Monoclinic B8N7P from first principles

The starting structure is that of BN (F-43m), with 1/8 of the N replaced by P in one ordered arrangement.

How was it computed?
Structure relaxed by PBEsol in the program VASP. Also run on that structure: r2SCAN (VASP). Relaxed separately: the machine-learned potential PET-MAD-S 1.6.

Computing times, on virtual CPUs of a shared server
Method | k-points | One run
PBEsol (VASP) | 7×12×4 | 3.1 min on 2 CPUs
r2SCAN (VASP) | 7×12×4 | 4.8 min on 4 CPUs
PET-MAD-S 1.6 | n/a | under 1 s on 1 CPU
One run is the wall time to compute the 16-atom cell from scratch, at fixed geometry with those k-points, plus any analysis of its bands, orbitals and charges, which differs between methods.

The formation energy's elemental references include orthorhombic P.

Where are the atoms?
data_B8N7P
_symmetry_space_group_name_H-M 'Pm'
_symmetry_Int_Tables_number 6
_cell_length_a 4.591
_cell_length_b 2.634
_cell_length_c 8.794
_cell_angle_alpha 90
_cell_angle_beta 100.1
_cell_angle_gamma 90
loop_
_atom_site_label
_atom_site_fract_x
_atom_site_fract_y
_atom_site_fract_z
B1 0.0076 0 0.0259
B2 0.7481 0 0.2539
B3 0.4981 0 0.4909
B4 0.2786 0 0.7403
B5 0.5021 0.5 0.0048
B6 0.2553 0.5 0.2552
B7 0.0013 0.5 0.4973
B8 0.7063 0.5 0.7289
N1 0.6852 0 0.0709
N2 0.4381 0 0.313
N3 0.1937 0 0.5559
N4 0.1957 0.5 0.0767
N5 0.9381 0.5 0.3138
N6 0.6778 0.5 0.5497
N7 0.437 0.5 0.8098
P1 0.937 0 0.8129

What is known of its stability?
At 0 K, PET-MAD-S 1.6 finds no imaginary vibration at the zone centre.

What does the calculation predict?
Method | Band gap (eV) | Formation energy (eV/atom) | Volume per atom (Å³) | Bulk modulus (GPa)
PBEsol | 0.27 | −0.992 | 6.54 | n/a
PET-MAD-S 1.6 | n/a | −0.969 | 6.56 | 322
r2SCAN | 0.69 | n/a | n/a | n/a

The PBEsol gap is so narrow that the bands may be crossed or inverted. The tight-binding model GFN1-xTB disagrees on the band gap, giving 3.96 eV.